CsOs2S6 (Fd-3m)

The starting structure is that of CsOs2O6 (Fd-3m), with O replaced by S.

How was it computed?
The geometry is from PBE (VASP, 450 eV cutoff) under symmetry constraints. Values from the machine-learned potential PET-OMat-S follow a separate relaxation.

Computing times, on virtual CPUs of a shared server
Method | k-points | One run
PBE (VASP) | 5×5×5 | 3.6 min on 2 CPUs
r2SCAN (VASP) | 5×5×5 | 4.6 min on 4 CPUs
PET-OMat-S | n/a | under 1 s on 1 CPU
One run is the wall time to compute the 18-atom cell from scratch, at fixed geometry with those k-points, plus any analysis of its bands, orbitals and charges, which differs between methods.

A machine-learned potential finds that this structure, once disturbed, distorts and gains at least 55 meV per atom. The density of states is a broadened average over interpolated bands, and can be 20% or more from the value at the Fermi level itself. The formation energy's elemental references include the S8 molecule.

Where are the atoms?
The crystal is cubic (Fd-3m). Its primitive cell in POSCAR format:
CsOs2S6
1.0
0 6.0818 6.0818
6.0818 0 6.0818
6.0818 6.0818 0
S Cs Os
12 2 4
Direct
0.2983 0.7017 0.7017
0.5483 0.9517 0.9517
0.7017 0.7017 0.2983
0.7017 0.2983 0.2983
0.9517 0.5483 0.9517
0.5483 0.5483 0.9517
0.9517 0.9517 0.5483
0.9517 0.5483 0.5483
0.2983 0.7017 0.2983
0.7017 0.2983 0.7017
0.5483 0.9517 0.5483
0.2983 0.2983 0.7017
0.25 0.25 0.25
0 0 0
0.125 0.625 0.625
0.625 0.625 0.125
0.625 0.625 0.625
0.625 0.125 0.625

What does the calculation predict?
Property | PBE | PET-OMat-S
Formation energy (eV/atom) | −0.097 | −0.151
Volume per atom (Å³) | 24.99 | 25.30
Bulk modulus (GPa) | n/a | 63
Density of states within 0.4 eV of E_F (states/eV per atom) | 0.99 | n/a

It has no band gap in PBE, and the states at the Fermi level are mainly Os d and S p. Local-orbital PBE in the program SIESTA disagrees on the formation energy, giving −0.281 eV/atom.

What is known of its stability?
At 0 K, PET-OMat-S finds it unstable, with imaginary vibration at the zone centre (down to 116i cm⁻¹).